Relaxed structures: BaSrTi2O6

A uniaxial stress strained BaSrTi2O6 along [010]. Positive strain is tensile. The atoms and the rest of the lattice relaxed, so that the only stress is the imposed one.

BaSrTi2O6 (Cm), -0.5% uniaxial strain along [010], relaxed in PBEsol (Quantum ESPRESSO):
{"group": "Cm", "cell": {"a": 7.967, "b": 7.815, "c": 3.94, "beta": 90.14}, "sites": [["Ba", "2a", 0.001, 0, 0.0008], ["O", "2a", 0.2415, 0.5, 0.51], ["O", "2a", 0.2443, 0, 0.5103], ["O", "4b", 0.2434, 0.2517, 0.0105], ["O", "4b", 0.4916, 0.2435, 0.5078], ["Sr", "2a", 0.0074, 0.5, 0.9959], ["Ti", "4b", 0.2579, 0.2491, 0.4932]]}

BaSrTi2O6 (Cm), -1% uniaxial strain along [010], relaxed in PBEsol (Quantum ESPRESSO):
{"group": "Cm", "cell": {"a": 7.986, "b": 7.776, "c": 3.946, "beta": 90.16}, "sites": [["Ba", "2a", 0.0011, 0, 0.0005], ["O", "2a", 0.2419, 0.5, 0.5111], ["O", "2a", 0.2426, 0, 0.5114], ["O", "4b", 0.2436, 0.2516, 0.0112], ["O", "4b", 0.4913, 0.2425, 0.5078], ["Sr", "2a", 0.008, 0.5, 0.9951], ["Ti", "4b", 0.2583, 0.249, 0.4921]]}

BaSrTi2O6 (Cm), -1.5% uniaxial strain along [010], relaxed in PBEsol (Quantum ESPRESSO):
{"group": "Cm", "cell": {"a": 8.009, "b": 7.737, "c": 3.953, "beta": 90.19}, "sites": [["Ba", "2a", 0.0013, 0, 0.0001], ["O", "2a", 0.2406, 0, 0.5126], ["O", "2a", 0.2422, 0.5, 0.5124], ["O", "4b", 0.2437, 0.2517, 0.012], ["O", "4b", 0.4908, 0.2414, 0.5077], ["Sr", "2a", 0.0089, 0.5, 0.9942], ["Ti", "4b", 0.259, 0.2489, 0.4908]]}

BaSrTi2O6 (Cm), -1.5% uniaxial strain along [010], other dimensions held, relaxed in PBEsol (Quantum ESPRESSO):
{"group": "Cm", "cell": {"a": 7.949, "b": 7.737, "c": 3.934, "beta": 90.12}, "sites": [["Ba", "2a", 0.0007, 0, 0.0012], ["O", "2a", 0.2421, 0.5, 0.5101], ["O", "2a", 0.2429, 0, 0.5103], ["O", "4b", 0.2441, 0.2514, 0.0097], ["O", "4b", 0.4922, 0.2423, 0.5071], ["Sr", "2a", 0.0066, 0.5, 0.9969], ["Ti", "4b", 0.2574, 0.2491, 0.4941]]}
